Hexagonal DyFeSb3 from first principles

The starting structure is that of PrVGe3 (P63/mmc), with Pr replaced by Dy, V replaced by Fe, and Ge replaced by Sb.

Method
VASP relaxed the atoms and the lattice in PBE, with PBE PAW potentials (Fe_pv, Sb, Dy_3), a 520 eV cutoff, Gaussian smearing of 0.1 eV and 4×4×6 k-points along the computed cell's own vectors. The spins are collinear and spin–orbit coupling is left out, so no moment has an orbital part. An atom's moment is the part within a sphere round it, so the atoms' moments needn't add up to the cell's. In a test, such moments on V to Ni lay typically 0.2 to 0.4 μB from measured ordered moments. In a test, a search of spin orders like the one below ended with antiparallel spins for three in four known antiferromagnets, and with parallel ones for seven in eight ferromagnets.

Computing times, on virtual CPUs of a shared server
Method | k-points | Work | Runs | Total CPU time
PBE (VASP) | 4×4×6 | 1 cell of 10 atoms, relaxed | 8 | 6 h
A total includes any relaxation, mostly from another method's geometry, and further runs for band edges, spin states, other properties or references, whose cells and meshes can differ.

A machine-learned potential finds that the relaxed structure, once disturbed, distorts and gains about 116 meV per atom or more. The atoms moved far, or the cell changed much in shape, as it relaxed. So its bonds may not be those of the starting structure. The 4f electrons of Dy are frozen in the core, as in Dy³⁺, so no computed moment includes theirs. By Hund's rules the free ion has 10 μB, from spin and orbit together, and a crystal's field can lower that. The PBE formation energy is against the pure elements, each relaxed by the same method, and has no fitted corrections. In a test on known compounds, such values lay typically 0.05 eV per atom from measured enthalpies, and over 0.18 in one case of ten. It doesn't show whether the crystal is stable against other compounds.

Structure
The crystal is hexagonal (P63/mmc). Its 10-atom cell in fractional coordinates:
a, b, c = 7.771, 7.771, 4.821 Å; α, β, γ = 90°, 90°, 120°
Fe 0 0 0.5
Fe 0 0 0
Sb 0.177 0.354 0.75
Sb 0.177 0.823 0.75
Sb 0.646 0.823 0.75
Sb 0.354 0.177 0.25
Sb 0.823 0.177 0.25
Sb 0.823 0.646 0.25
Dy 0.6667 0.3333 0.75
Dy 0.3333 0.6667 0.25

Spin moments in μB, without the 4f electrons of Dy, in the same order of atoms:
PBE: 2.26 2.26 0.01 0.01 0.01 0.01 0.01 0.01 0.17 0.17

Results
Property | Method and value
Net spin moment of the 10-atom cell, without the 4f electrons of Dy | PBE gives 5.36 μB
Formation energy | PBE gives −0.148 eV/atom
Volume | PBE gives 25.21 Å³ per atom

In PBE the state given has parallel spins, and no gap or one of under 0.1 eV. Its spins started with sizes of 3 μB on Fe. The crystal was first relaxed from a start with parallel spins, and two other patterns of signs were then tried at that geometry. The first state is the one given. The nearest other had antiparallel spins that cancel, and lay 9 meV per atom of Fe above it. So small a difference leaves the true order open. The relaxation kept the symmetry of the atoms and their starting spins. Any distortions of under 0.02 Å were then averaged out.